Relaxed structures: Mn2Ir4HgGe

Biaxial strain was applied to Mn2Ir4HgGe in the (0001) plane. Positive strain is tensile. Indices refer to the conventional cell of the ordered crystal (R-3m). The atoms and the rest of the lattice relaxed, so that the only stress is the imposed one.

Mn2Ir4HgGe (R-3m), -3% biaxial strain in the (0001) plane, spin-polarized, relaxed in PBE:
{"group": "R-3m", "cell": {"a": 4.247, "c": 22.399}, "sites": [["Ge", "3a", 0, 0, 0], ["Hg", "3b", 0, 0, 0.5], ["Ir", "6c", 0, 0, 0.1125], ["Ir", "6c", 0, 0, 0.369], ["Mn", "6c", 0, 0, 0.248]]}

Mn2Ir4HgGe (R-3m), -1.5% biaxial strain in the (0001) plane, spin-polarized, relaxed in PBE:
{"group": "R-3m", "cell": {"a": 4.313, "c": 21.974}, "sites": [["Ge", "3a", 0, 0, 0], ["Hg", "3b", 0, 0, 0.5], ["Ir", "6c", 0, 0, 0.1136], ["Ir", "6c", 0, 0, 0.3688], ["Mn", "6c", 0, 0, 0.2474]]}

Mn2Ir4HgGe (R-3m), +1.5% biaxial strain in the (0001) plane, spin-polarized, relaxed in PBE:
{"group": "R-3m", "cell": {"a": 4.444, "c": 21.392}, "sites": [["Ge", "3a", 0, 0, 0], ["Hg", "3b", 0, 0, 0.5], ["Ir", "6c", 0, 0, 0.115], ["Ir", "6c", 0, 0, 0.3684], ["Mn", "6c", 0, 0, 0.2465]]}

Mn2Ir4HgGe (R-3m), +3% biaxial strain in the (0001) plane, spin-polarized, relaxed in PBE:
{"group": "R-3m", "cell": {"a": 4.51, "c": 21.184}, "sites": [["Ge", "3a", 0, 0, 0], ["Hg", "3b", 0, 0, 0.5], ["Ir", "6c", 0, 0, 0.1155], ["Ir", "6c", 0, 0, 0.3682], ["Mn", "6c", 0, 0, 0.2463]]}

Mn2Ir4HgGe (R-3m), +3% biaxial strain in the (0001) plane, other dimensions held, spin-polarized, relaxed in PBE:
{"group": "R-3m", "cell": {"a": 4.51, "c": 21.65}, "sites": [["Ge", "3a", 0, 0, 0], ["Hg", "3b", 0, 0, 0.5], ["Ir", "6c", 0, 0, 0.1141], ["Ir", "6c", 0, 0, 0.3681], ["Mn", "6c", 0, 0, 0.2467]]}
